Relaxed structures: Bi7Sb

A uniaxial stress strained Bi7Sb along [0001]. Positive strain is tensile. The atoms and the rest of the lattice relaxed, so that the only stress is the imposed one.

Bi7Sb (R3m), relaxed in PBE (VASP):
{"group": "R3m", "cell": {"a": 9.116, "c": 12.144}, "sites": [["Bi", "3a", 0, 0, 0.7659], ["Bi", "9b", 0.0006, 0.5003, 0.2333], ["Bi", "9b", 0.0063, 0.5031, 0.7677], ["Sb", "3a", 0, 0, 0.2313]]}

Bi7Sb (R3m), relaxed in AM05 (Quantum ESPRESSO):
{"group": "R3m", "cell": {"a": 9.007, "c": 11.755}, "sites": [["Bi", "3a", 0, 0, 0.7645], ["Bi", "9b", 0.0016, 0.5008, 0.2349], ["Bi", "9b", 0.0066, 0.5033, 0.7658], ["Sb", "3a", 0, 0, 0.2335]]}

Bi7Sb (R3m), relaxed in BLYP (SIESTA) (doubtful: it relaxed to a cell whose proportions differ from the given one's by over 8%):
{"group": "R3m", "cell": {"a": 9.268, "c": 13.623}, "sites": [["Bi", "3a", 0, 0, 0.773], ["Bi", "9b", 0.0053, 0.5027, 0.7743], ["Bi", "9b", 0.1669, 0.3339, 0.56], ["Sb", "3a", 0, 0, 0.224]]}

Bi7Sb (R3m), -2% uniaxial strain along [0001], relaxed in PBE (VASP):
{"group": "R3m", "cell": {"a": 9.155, "c": 11.901}, "sites": [["Bi", "3a", 0, 0, 0.7653], ["Bi", "9b", 0.0012, 0.5006, 0.2341], ["Bi", "9b", 0.0064, 0.5032, 0.7667], ["Sb", "3a", 0, 0, 0.2324]]}

Bi7Sb (R3m), -2% uniaxial strain along [0001], relaxed in r2SCAN (VASP):
{"group": "R3m", "cell": {"a": 9.077, "c": 11.995}, "sites": [["Bi", "3a", 0, 0, 0.7664], ["Bi", "9b", 0.0003, 0.5002, 0.2331], ["Bi", "9b", 0.0057, 0.5028, 0.7679], ["Sb", "3a", 0, 0, 0.2306]]}

Bi7Sb (R3m), -2% uniaxial strain along [0001], relaxed in BLYP (SIESTA) (doubtful: it relaxed to a cell whose proportions differ from the given one's by over 8%):
{"group": "R3m", "cell": {"a": 9.296, "c": 13.361}, "sites": [["Bi", "3a", 0, 0, 0.7721], ["Bi", "9b", 0.0051, 0.5026, 0.7735], ["Bi", "9b", 0.1669, 0.3337, 0.5609], ["Sb", "3a", 0, 0, 0.2247]]}

Bi7Sb (R3m), -1% uniaxial strain along [0001], relaxed in PBE (VASP):
{"group": "R3m", "cell": {"a": 9.136, "c": 12.022}, "sites": [["Bi", "3a", 0, 0, 0.7656], ["Bi", "9b", 0.0009, 0.5004, 0.2337], ["Bi", "9b", 0.0064, 0.5032, 0.7672], ["Sb", "3a", 0, 0, 0.2319]]}

Bi7Sb (R3m), -1% uniaxial strain along [0001], relaxed in r2SCAN (VASP):
{"group": "R3m", "cell": {"a": 9.058, "c": 12.118}, "sites": [["Bi", "3a", 0, 0, 0.7667], ["Bi", "9b", 0.0001, 0.5, 0.2326], ["Bi", "9b", 0.0057, 0.5028, 0.7684], ["Sb", "3a", 0, 0, 0.2301]]}

Bi7Sb (R3m), -1% uniaxial strain along [0001], relaxed in BLYP (SIESTA) (doubtful: it relaxed to a cell whose proportions differ from the given one's by over 8%):
{"group": "R3m", "cell": {"a": 9.281, "c": 13.497}, "sites": [["Bi", "3a", 0, 0, 0.7724], ["Bi", "9b", 0.0052, 0.5026, 0.7739], ["Bi", "9b", 0.1669, 0.3339, 0.5605], ["Sb", "3a", 0, 0, 0.2242]]}

Bi7Sb (R3m), +1% uniaxial strain along [0001], relaxed in PBE (VASP):
{"group": "R3m", "cell": {"a": 9.096, "c": 12.265}, "sites": [["Bi", "3a", 0, 0, 0.7663], ["Bi", "9b", 0.0005, 0.5002, 0.2329], ["Bi", "9b", 0.0062, 0.5031, 0.7681], ["Sb", "3a", 0, 0, 0.2308]]}

Bi7Sb (R3m), +1% uniaxial strain along [0001], relaxed in r2SCAN (VASP):
{"group": "R3m", "cell": {"a": 9.023, "c": 12.362}, "sites": [["Bi", "3a", 0, 0, 0.7675], ["Bi", "9b", 0.0056, 0.5028, 0.7693], ["Bi", "9b", 0.1668, 0.3335, 0.5652], ["Sb", "3a", 0, 0, 0.229]]}

Bi7Sb (R3m), +1% uniaxial strain along [0001], relaxed in BLYP (SIESTA) (doubtful: it relaxed to a cell whose proportions differ from the given one's by over 8%):
{"group": "R3m", "cell": {"a": 9.254, "c": 13.77}, "sites": [["Bi", "3a", 0, 0, 0.7732], ["Bi", "9b", 0.0052, 0.5026, 0.7749], ["Bi", "9b", 0.1671, 0.3341, 0.5596], ["Sb", "3a", 0, 0, 0.2234]]}

Bi7Sb (R3m), +2% uniaxial strain along [0001], relaxed in PBE (VASP):
{"group": "R3m", "cell": {"a": 9.081, "c": 12.386}, "sites": [["Bi", "3a", 0, 0, 0.7667], ["Bi", "9b", 0.0003, 0.5001, 0.2325], ["Bi", "9b", 0.0061, 0.503, 0.7686], ["Sb", "3a", 0, 0, 0.2301]]}

Bi7Sb (R3m), +2% uniaxial strain along [0001], relaxed in AM05 (Quantum ESPRESSO):
{"group": "R3m", "cell": {"a": 8.966, "c": 12.003}, "sites": [["Bi", "3a", 0, 0, 0.7647], ["Bi", "9b", 0.0005, 0.5003, 0.2341], ["Bi", "9b", 0.0063, 0.5032, 0.7669], ["Sb", "3a", 0, 0, 0.2322]]}

Bi7Sb (R3m), +2% uniaxial strain along [0001], relaxed in r2SCAN (VASP):
{"group": "R3m", "cell": {"a": 9.004, "c": 12.485}, "sites": [["Bi", "3a", 0, 0, 0.7681], ["Bi", "9b", 0.0054, 0.5027, 0.7697], ["Bi", "9b", 0.1668, 0.3336, 0.5648], ["Sb", "3a", 0, 0, 0.2285]]}

Bi7Sb (R3m), +2% uniaxial strain along [0001], relaxed in BLYP (SIESTA) (doubtful: it relaxed to a cell whose proportions differ from the given one's by over 8%):
{"group": "R3m", "cell": {"a": 9.24, "c": 13.906}, "sites": [["Bi", "3a", 0, 0, 0.7739], ["Bi", "9b", 0.0053, 0.5027, 0.7752], ["Bi", "9b", 0.167, 0.334, 0.5592], ["Sb", "3a", 0, 0, 0.223]]}

Bi7Sb (R3m), +2% uniaxial strain along [0001], other dimensions held, relaxed in PBE (VASP):
{"group": "R3m", "cell": {"a": 9.116, "c": 12.386}, "sites": [["Bi", "3a", 0, 0, 0.767], ["Bi", "9b", 0.0002, 0.5001, 0.2322], ["Bi", "9b", 0.0062, 0.5031, 0.7689], ["Sb", "3a", 0, 0, 0.2298]]}

Bi7Sb (R3m), +2% uniaxial strain along [0001], other dimensions held, relaxed in r2SCAN (VASP):
{"group": "R3m", "cell": {"a": 9.039, "c": 12.485}, "sites": [["Bi", "3a", 0, 0, 0.7681], ["Bi", "9b", 0.0056, 0.5028, 0.77], ["Bi", "9b", 0.1669, 0.3337, 0.5645], ["Sb", "3a", 0, 0, 0.2283]]}

Bi7Sb (R3m), +2% uniaxial strain along [0001], other dimensions held, relaxed in BLYP (SIESTA) (doubtful: it relaxed to a cell whose proportions differ from the given one's by over 8%):
{"group": "R3m", "cell": {"a": 9.267, "c": 13.906}, "sites": [["Bi", "3a", 0, 0, 0.774], ["Bi", "9b", 0.0052, 0.5026, 0.7754], ["Bi", "9b", 0.167, 0.334, 0.559], ["Sb", "3a", 0, 0, 0.2227]]}
